HgZn3Se4 (I-42m)

HgZn3Se4 was modelled from BeZn3Se4 (I-42m) by replacing Be by Hg.

Structure relaxed by PBEsol in the program VASP. Relaxed separately: the hybrid HSE06 (VASP), the machine-learned potential PET-MAD-S 1.6 and r2SCAN (GPAW).

Computing times, on virtual CPUs of a shared Intel Xeon server
Method | k-points | One run
PBEsol (VASP) | 6×6×6 | not given
r2SCAN (GPAW) | 6×6×6 | 6.7 min on 8 CPUs
TASK (VASP) | 6×6×6 | not given
DD-r2SCANH (VASP) | 3×3×3 | not given
HSE06 (VASP) | 3×3×3 | not given
PET-MAD-S 1.6 | n/a | under 1 s on 1 CPU
One run is the wall time to compute the 8-atom cell from scratch, at fixed geometry with those k-points, plus any analysis of its bands, orbitals and charges, which differs between methods. One run of DD-r2SCANH (VASP) leaves out the run for its permittivity. Semilocal runs correct the energies, forces and stresses of HSE06 (VASP) for a coarse k-mesh, and a single run's time leaves them out.

Spin-orbit coupling is left out of the properties listed below, though the crystal holds Hg. The HSE06 k-mesh is coarse, which can put its gap about 0.05 eV off.

The crystal is tetragonal (I-42m). Its primitive cell in fractional coordinates:
a, b, c = 7.047, 7.047, 7.047 Å; α, β, γ = 131.72°, 131.72°, 70.67°
Hg 0.5 0.5 0
Zn 0 0 0
Zn 0.25 0.75 0.5
Zn 0.75 0.25 0.5
Se 0.1029 0.6337 0
Se 0.3663 0.3663 0.4692
Se 0.6337 0.1029 0
Se 0.8971 0.8971 0.5308

Zn has 4 Se at 2.44 to 2.45 Å; Hg has 4 Se at 2.64 Å.

At 0 K, PBEsol finds no imaginary vibration at the zone centre.

Property | Method and value
Band gap (eV) | PBEsol gives 0.55, HSE06 gives 1.59, r2SCAN gives 1.13
Formation energy (eV/atom) | PBEsol gives −0.541, HSE06 gives −0.722, PET-MAD-S 1.6 gives −0.710
Volume per atom (Å³) | PBEsol gives 23.87, HSE06 gives 24.57, PET-MAD-S 1.6 gives 24.30, r2SCAN gives 24.14
Bulk modulus (GPa) | PBEsol gives 61, PET-MAD-S 1.6 gives 57, r2SCAN gives 62
Harmonic-mean electron mass (m_e) | PBEsol gives 0.052, HSE06 gives 0.107
Harmonic-mean hole mass (m_e) | PBEsol gives 0.14, HSE06 gives 0.25

In PBEsol the gap is direct; the valence edge is mainly Se p; the conduction edge is mainly Se s and Zn s.